Relaxed structures: Ti4NiGe3

Films of Ti4NiGe3 were cut with (100) or (101) faces. Each has the bulk's composition, and bare surfaces. Indices refer to the conventional cell of the ordered crystal (I4/mcm). The in-plane lattice was held at the bulk's, and all atoms relaxed.

Ti4NiGe3 (I4/mcm), spin-polarized, relaxed in r2SCAN (doubtful):
{"group": "I4/mcm", "cell": {"a": 9.848, "c": 4.958}, "sites": [["Ge", "4a", 0, 0, 0.25], ["Ge", "8h", 0.1506, 0.3494, 0.5], ["Ni", "4b", 0, 0.5, 0.25], ["Ti", "16k", 0.0844, 0.2218, 0]]}

The (100) surface of Ti4NiGe3 (I4/mcm), 9.7 Å film, spin-polarized, relaxed in PBEsol:
32
Lattice="9.7402 0 0 0 4.9434 0 0 0 22.1554" pbc="T T F"
Ti 5.981 0 6.597
Ti 3.759 2.472 6.597
Ge 8.431 0 7.161
Ge 1.309 2.472 7.161
Ti 2.545 0 7.79
Ti 7.195 2.472 7.79
Ge 4.87 1.236 8.567
Ge 4.87 3.708 8.567
Ni 0 1.236 8.781
Ni 0 3.708 8.781
Ti 7.019 0 9.406
Ti 2.721 2.472 9.406
Ge 1.495 0 10.18
Ge 8.245 2.472 10.18
Ti 4.066 0 10.749
Ti 5.674 2.472 10.749
Ti 8.936 0 11.406
Ti 0.804 2.472 11.406
Ge 6.365 0 11.976
Ge 3.375 2.472 11.976
Ti 2.149 0 12.749
Ti 7.591 2.472 12.749
Ni 4.87 1.236 13.375
Ni 4.87 3.708 13.375
Ge 0 1.236 13.588
Ge 0 3.708 13.588
Ti 7.415 0 14.366
Ti 2.325 2.472 14.366
Ge 3.561 0 14.995
Ge 6.18 2.472 14.995
Ti 1.111 0 15.558
Ti 8.629 2.472 15.558

The (100) surface of Ti4NiGe3 (I4/mcm), 9.7 Å film, spin-polarized, relaxed in r2SCAN (doubtful):
32
Lattice="9.848 0 0 0 4.9583 0 0 0 22.1554" pbc="T T F"
Ti 5.97 0 6.568
Ti 3.878 2.479 6.568
Ge 8.484 0 7.172
Ge 1.364 2.479 7.172
Ti 2.617 0 7.728
Ti 7.231 2.479 7.728
Ge 4.924 1.24 8.579
Ge 4.924 3.719 8.579
Ni 0 1.24 8.755
Ni 0 3.719 8.755
Ti 7.093 0 9.423
Ti 2.755 2.479 9.423
Ge 1.52 0 10.138
Ge 8.328 2.479 10.138
Ti 4.12 0 10.779
Ti 5.728 2.479 10.779
Ti 9.044 0 11.376
Ti 0.804 2.479 11.376
Ge 6.444 0 12.018
Ge 3.404 2.479 12.018
Ti 2.169 0 12.732
Ti 7.679 2.479 12.732
Ni 4.924 1.24 13.4
Ni 4.924 3.719 13.4
Ge 0 1.24 13.576
Ge 0 3.719 13.576
Ti 7.541 0 14.428
Ti 2.307 2.479 14.428
Ge 3.56 0 14.983
Ge 6.288 2.479 14.983
Ti 1.046 0 15.587
Ti 8.803 2.479 15.587

The (101) surface of Ti4NiGe3 (I4/mcm), 11.0 Å film, spin-polarized, relaxed in PBEsol:
40
Lattice="7.3175 0.0003 0 -0.8351 7.2696 0 0 0 23.2868" pbc="T T F"
Ti 1.143 2.114 6.827
Ge 6.084 1.128 6.918
Ge 4.386 4.679 6.93
Ti 6.551 6.185 7.2
Ti 3.676 2.243 7.435
Ni 2.098 4.543 7.396
Ge 1.575 7.171 7.545
Ti 6.5 3.58 8.048
Ti 3.945 6.707 8.509
Ti 0.221 0.807 9.246
Ge 1.507 3.176 9.195
Ge 5.203 1.827 9.392
Ni 1.1 5.614 9.366
Ti 3.915 4.131 9.643
Ge 6.054 5.64 9.869
Ti 2.795 1.071 10.124
Ti 6.706 3.305 10.92
Ge 2.669 6.078 11.202
Ti 5.694 0.31 11.449
Ge 4.331 2.537 11.643
Ni 0.29 6.211 11.643
Ti 1.963 3.637 11.838
Ge 0.721 1.29 12.085
Ti 4.822 4.984 12.366
Ti 3.05 0.844 13.163
Ge -0.1 4.603 13.418
Ti 5.962 2.306 13.643
Ge 3.526 3.322 13.895
Ni -0.396 6.948 13.921
Ti 2.246 5.526 14.04
Ge 4.453 7.074 14.092
Ti 1.2 2.629 14.778
Ti 5.12 4.811 15.239
Ge 1.932 0.327 15.742
Ni 6.579 0.548 15.891
Ti 4.114 1.853 15.852
Ti 0.384 5.159 16.087
Ge 6.453 2.837 16.357
Ge 2.731 4.118 16.369
Ti 3.44 6.592 16.46
